Relaxed structures: Nb2Mo2S7Se

One point defect at a time was put into Nb2Mo2S7Se: S vacancy (site 6 of 7); S vacancy (site 7 of 7). The perfect cell has 36 atoms. Its lattice was held, and the atoms relaxed.

A neutral S vacancy (site 6 of 7) in Nb2Mo2S7Se (P3m1), 36-atom cell, relaxed in r2SCAN+D3(BJ) (VASP):
{"group": "P31m", "cell": {"a": 5.658, "c": 24.622}, "sites": [["Mo", "1a", 0, 0, 0.1249], ["Mo", "2b", "1/3", "2/3", 0.1249], ["Mo", "3c", 0, 0.6583, 0.879], ["Nb", "1a", 0, 0, 0.6196], ["Nb", "2b", "1/3", "2/3", 0.62], ["Nb", "3c", 0, "2/3", 0.3731], ["S", "1a", 0, 0, 0.3092], ["S", "1a", 0, 0, 0.4369], ["S", "1a", 0, 0, 0.8219], ["S", "2b", "1/3", "2/3", 0.3092], ["S", "2b", "1/3", "2/3", 0.4369], ["S", "2b", "1/3", "2/3", 0.816], ["S", "2b", "1/3", "2/3", 0.9407], ["S", "3c", 0, 0.6663, 0.5571], ["S", "3c", 0, 0.6667, 0.1868], ["S", "3c", 0, 0.6668, 0.0631], ["Se", "3c", 0, 0.6672, 0.6911]]}

A neutral S vacancy (site 6 of 7) in Nb2Mo2S7Se (P3m1), 36-atom cell, relaxed in rev-vdW-DF2 (VASP):
{"group": "P31m", "cell": {"a": 5.645, "c": 24.605}, "sites": [["Mo", "1a", 0, 0, 0.1249], ["Mo", "2b", "1/3", "2/3", 0.1249], ["Mo", "3c", 0, 0.6594, 0.8793], ["Nb", "1a", 0, 0, 0.6196], ["Nb", "2b", "1/3", "2/3", 0.62], ["Nb", "3c", 0, 0.6667, 0.3727], ["S", "1a", 0, 0, 0.3081], ["S", "1a", 0, 0, 0.4373], ["S", "1a", 0, 0, 0.8209], ["S", "2b", "1/3", "2/3", 0.3081], ["S", "2b", "1/3", "2/3", 0.4373], ["S", "2b", "1/3", "2/3", 0.8158], ["S", "2b", "1/3", "2/3", 0.9417], ["S", "3c", 0, 0.6663, 0.5565], ["S", "3c", 0, 0.6667, 0.0625], ["S", "3c", 0, 0.6668, 0.1875], ["Se", "3c", 0, 0.6673, 0.6921]]}

A neutral S vacancy (site 7 of 7) in Nb2Mo2S7Se (P3m1), 36-atom cell, relaxed in r2SCAN+D3(BJ) (VASP):
{"group": "P31m", "cell": {"a": 5.658, "c": 24.622}, "sites": [["Mo", "1a", 0, 0, 0.8775], ["Mo", "2b", "1/3", "2/3", 0.8773], ["Mo", "3c", 0, 0.3333, 0.1255], ["Nb", "1a", 0, 0, 0.3743], ["Nb", "2b", "1/3", "2/3", 0.3743], ["Nb", "3c", 0, 0.3507, 0.6211], ["S", "1a", 0, 0, 0.0637], ["S", "1a", 0, 0, 0.1874], ["S", "2b", "1/3", "2/3", 0.0637], ["S", "2b", "1/3", "2/3", 0.1874], ["S", "2b", "1/3", "2/3", 0.5566], ["S", "3c", 0, 0.3326, 0.4383], ["S", "3c", 0, 0.3327, 0.8156], ["S", "3c", 0, 0.3335, 0.3105], ["S", "3c", 0, 0.3336, 0.9393], ["Se", "1a", 0, 0, 0.6859], ["Se", "2b", "1/3", "2/3", 0.6928]]}

A neutral S vacancy (site 7 of 7) in Nb2Mo2S7Se (P3m1), 36-atom cell, relaxed in rev-vdW-DF2 (VASP):
{"group": "P31m", "cell": {"a": 5.645, "c": 24.605}, "sites": [["Mo", "1a", 0, 0, 0.8778], ["Mo", "2b", "1/3", "2/3", 0.8777], ["Mo", "3c", 0, 0.3333, 0.1257], ["Nb", "1a", 0, 0, 0.3743], ["Nb", "2b", "1/3", "2/3", 0.3742], ["Nb", "3c", 0, 0.3414, 0.6198], ["S", "1a", 0, 0, 0.0632], ["S", "1a", 0, 0, 0.1883], ["S", "2b", "1/3", "2/3", 0.0632], ["S", "2b", "1/3", "2/3", 0.1883], ["S", "2b", "1/3", "2/3", 0.5553], ["S", "3c", 0, 0.3326, 0.4389], ["S", "3c", 0, 0.333, 0.8153], ["S", "3c", 0, 0.3335, 0.9404], ["S", "3c", 0, 0.3335, 0.3096], ["Se", "1a", 0, 0, 0.6894], ["Se", "2b", "1/3", "2/3", 0.692]]}
